Relaxed structures: Cu3Sn

The amount of Au in Cu3Sn was varied, by putting it in place of one Sn atom in cells of 24 and 16 atoms. In each cell the atoms and the lattice relaxed.

Cu3Sn (P63/mmc), relaxed in r2SCAN+SOC:
{"group": "P6_3/mmc", "cell": {"a": 5.513, "c": 4.268}, "sites": [["Cu", "6h", 0.1554, 0.3108, 0.75], ["Sn", "2c", "1/3", "2/3", 0.25]]}

Cu3Sn (P63/mmc), relaxed in HSEsol:
{"group": "P6_3/mmc", "cell": {"a": 5.477, "c": 4.273}, "sites": [["Cu", "6h", 0.1571, 0.3142, 0.75], ["Sn", "2c", "1/3", "2/3", 0.25]]}

Au substituting for Sn in Cu3Sn (P63/mmc), 16.7% Au, relaxed in r2SCAN:
{"group": "R32", "cell": {"a": 9.458, "c": 12.878}, "sites": [["Au", "3b", 0, 0, 0.5], ["Cu", "9d", 0, 0.8228, 0], ["Cu", "9e", 0, 0.5188, 0.5], ["Cu", "18f", 0.0005, 0.8244, 0.3342], ["Cu", "18f", 0.0049, 0.5087, 0.1666], ["Sn", "6c", 0, 0, 0.1673], ["Sn", "9d", 0, 0.3334, 0]]}

Au substituting for Sn in Cu3Sn (P63/mmc), 16.7% Au, relaxed in PBEsol:
{"group": "R32", "cell": {"a": 9.406, "c": 12.818}, "sites": [["Au", "3b", 0, 0, 0.5], ["Cu", "9d", 0, 0.8221, 0], ["Cu", "9e", 0, 0.518, 0.5], ["Cu", "18f", 0.0006, 0.8255, 0.3343], ["Cu", "18f", 0.0048, 0.5087, 0.1664], ["Sn", "6c", 0, 0, 0.1667], ["Sn", "9d", 0, 0.3331, 0]]}

Au substituting for Sn in Cu3Sn (P63/mmc), 16.7% Au, relaxed in r2SCAN+SOC:
{"group": "R32", "cell": {"a": 9.453, "c": 12.879}, "sites": [["Au", "3b", 0, 0, 0.5], ["Cu", "9d", 0, 0.8225, 0], ["Cu", "9e", 0, 0.5188, 0.5], ["Cu", "18f", 0.0005, 0.8249, 0.3343], ["Cu", "18f", 0.0051, 0.5087, 0.1665], ["Sn", "6c", 0, 0, 0.167], ["Sn", "9d", 0, 0.3333, 0]]}

Au substituting for Sn in Cu3Sn (P63/mmc), 16.7% Au, relaxed in HSE06:
{"group": "R32", "cell": {"a": 9.521, "c": 13.074}, "sites": [["Au", "3b", 0, 0, 0.5], ["Cu", "9d", 0, 0.8252, 0], ["Cu", "9e", 0, 0.5169, 0.5], ["Cu", "18f", 0.0001, 0.8255, 0.3342], ["Cu", "18f", 0.0042, 0.5064, 0.1669], ["Sn", "6c", 0, 0, 0.1673], ["Sn", "9d", 0, 0.334, 0]]}

Au substituting for Sn in Cu3Sn (P63/mmc), 16.7% Au, relaxed in HSEsol:
{"group": "R32", "cell": {"a": 9.395, "c": 12.903}, "sites": [["Au", "3b", 0, 0, 0.5], ["Cu", "9d", 0, 0.8251, 0], ["Cu", "9e", 0, 0.5169, 0.5], ["Cu", "18f", 0, 0.8255, 0.6658], ["Cu", "18f", 0.0041, 0.5064, 0.1668], ["Sn", "6c", 0, 0, 0.1674], ["Sn", "9d", 0, 0.334, 0]]}

Au substituting for Sn in Cu3Sn (P63/mmc), 25% Au, relaxed in r2SCAN:
{"group": "P-6m2", "cell": {"a": 5.431, "c": 8.611}, "sites": [["Au", "1a", 0, 0, 0], ["Cu", "3j", 0.5093, 0.0187, 0], ["Cu", "3k", 0.5099, 0.0198, 0.5], ["Cu", "6n", 0.351, 0.1755, 0.2473], ["Sn", "1b", 0, 0, 0.5], ["Sn", "2h", "1/3", "2/3", 0.2465]]}

Au substituting for Sn in Cu3Sn (P63/mmc), 25% Au, relaxed in PBEsol:
{"group": "P-6m2", "cell": {"a": 5.402, "c": 8.567}, "sites": [["Au", "1a", 0, 0, 0], ["Cu", "3j", 0.509, 0.0181, 0], ["Cu", "3k", 0.5098, 0.0196, 0.5], ["Cu", "6n", 0.3501, 0.175, 0.2472], ["Sn", "1b", 0, 0, 0.5], ["Sn", "2h", "1/3", "2/3", 0.2466]]}

Au substituting for Sn in Cu3Sn (P63/mmc), 25% Au, relaxed in r2SCAN+SOC:
{"group": "P-6m2", "cell": {"a": 5.428, "c": 8.609}, "sites": [["Au", "1a", 0, 0, 0], ["Cu", "3j", 0.5092, 0.0184, 0], ["Cu", "3k", 0.5099, 0.0198, 0.5], ["Cu", "6n", 0.3506, 0.1753, 0.2471], ["Sn", "1b", 0, 0, 0.5], ["Sn", "2h", "1/3", "2/3", 0.2465]]}

Au substituting for Sn in Cu3Sn (P63/mmc), 25% Au, relaxed in HSE06:
{"group": "P-6m2", "cell": {"a": 5.469, "c": 8.741}, "sites": [["Au", "1a", 0, 0, 0], ["Cu", "3j", 0.5077, 0.0155, 0], ["Cu", "3k", 0.5082, 0.0163, 0.5], ["Cu", "6n", 0.348, 0.174, 0.2474], ["Sn", "1b", 0, 0, 0.5], ["Sn", "2h", "1/3", "2/3", 0.2456]]}

Au substituting for Sn in Cu3Sn (P63/mmc), 25% Au, relaxed in HSEsol:
{"group": "P-6m2", "cell": {"a": 5.395, "c": 8.633}, "sites": [["Au", "1a", 0, 0, 0], ["Cu", "3j", 0.5077, 0.0155, 0], ["Cu", "3k", 0.5082, 0.0163, 0.5], ["Cu", "6n", 0.348, 0.174, 0.2475], ["Sn", "1b", 0, 0, 0.5], ["Sn", "2h", "1/3", "2/3", 0.2458]]}
